Computed properties of CsBi2F7 (Cmmm)

The starting structure is a calculated one, made by putting other elements into a structure from the Materials Project or the Crystallography Open Database and relaxing it with the learned potential PET-OMat.

Method
HSE06: hybrid DFT (our DFT code), gave the structure
r2SCAN: meta-GGA DFT (our DFT code), relaxed for itself
r2SCAN+SOC: meta-GGA DFT (our DFT code), at the HSE06 geometry

Computing times, on virtual CPUs of a shared AMD EPYC server
Method | k-points | One run
HSE06 (our DFT code) | 4×4×6 | 94 s on 2 CPUs
HSE06 (VASP) | 3×3×4 | not given
r2SCAN (our DFT code) | 4×4×6 | 45 s on 1 CPU
r2SCAN+SOC (our DFT code) | 4×4×6 | 56 s on 2 CPUs
OFR2 (VASP) | 4×4×6 | not given
HISS (our DFT code) | 3×3×4 | 78 s on 1 CPU
One run is the wall time to compute the 10-atom cell from scratch, at fixed geometry with those k-points, plus any analysis of its bands, orbitals and charges, which differs between methods. Semilocal runs correct the energies, forces and stresses of HSE06 (VASP) and HISS (our DFT code) for a coarse k-mesh, and a single run's time leaves them out.

Properties
Property | Method and value
Band gap (eV) | HSE06 gives 4.88, r2SCAN gives 4.19, r2SCAN+SOC gives 3.14
Formation energy (eV/atom) | HSE06 gives −2.566, r2SCAN gives −2.697
Volume per atom (Å³) | HSE06 gives 19.91, r2SCAN gives 19.65
Harmonic-mean hole mass (m_e) | r2SCAN gives 0.82, r2SCAN+SOC gives 0.73

In HSE06 the gap is nearly direct; the valence edge is mainly F p and Bi s.

Stability
At 0 K, PBEsol in our DFT code finds it unstable, with imaginary vibration at the zone centre (down to 31i cm⁻¹).

Structure
The crystal is orthorhombic (Cmmm). Its primitive cell in POSCAR format:
CsBi2F7
1.0
3.654 -5.9828 0
3.654 5.9828 0
0 0 4.5541
F Cs Bi
7 1 2
Direct
0.5 0.5 0.5
0.7064 0.2936 0
0.2936 0.7064 0
0.0383 0.3358 0.5
0.9617 0.6642 0.5
0.3358 0.0383 0.5
0.6642 0.9617 0.5
0 0 0
0.6925 0.3075 0.5
0.3075 0.6925 0.5

Bi has 7 F at 2.28 to 2.35 Å.